Relaxed structures: WSeTe

The Se and Te atoms of WSeTe were arranged in different patterns on the sites that they share. All patterns used one cell of 12 atoms with 8 of these sites, and the atoms and the lattice relaxed.

WSeTe (P-6m2), relaxed in PBE+D3(BJ) (GPAW):
{"group": "P-6m2", "cell": {"a": 3.38, "c": 26.493}, "sites": [["Se", "2g", 0, 0, 0.0622], ["Se", "2h", "1/3", "2/3", 0.3127], ["Te", "2g", 0, 0, 0.4294], ["Te", "2h", "1/3", "2/3", 0.18], ["W", "1c", "1/3", "2/3", 0], ["W", "1d", "1/3", "2/3", 0.5], ["W", "2g", 0, 0, 0.251]]}

WSeTe (P-3m1), P-3m1 order with 25% unlike pairs, relaxed in PBE+D3(BJ) (GPAW):
{"group": "P-3m1", "cell": {"a": 3.382, "c": 26.491}, "sites": [["Se", "2d", "1/3", "2/3", 0.3063], ["Se", "2d", "1/3", "2/3", 0.9435], ["Te", "2d", "1/3", "2/3", 0.4389], ["Te", "2d", "1/3", "2/3", 0.8109], ["W", "2d", "1/3", "2/3", 0.1182], ["W", "2d", "1/3", "2/3", 0.632]]}

WSeTe (P-3m1), P-3m1 order with 10% unlike pairs, relaxed in PBE+D3(BJ) (GPAW):
{"group": "P-3m1", "cell": {"a": 3.382, "c": 13.251}, "sites": [["Se", "2d", "1/3", "2/3", 0.387], ["Te", "2d", "1/3", "2/3", 0.1218], ["W", "2d", "1/3", "2/3", 0.7363]]}
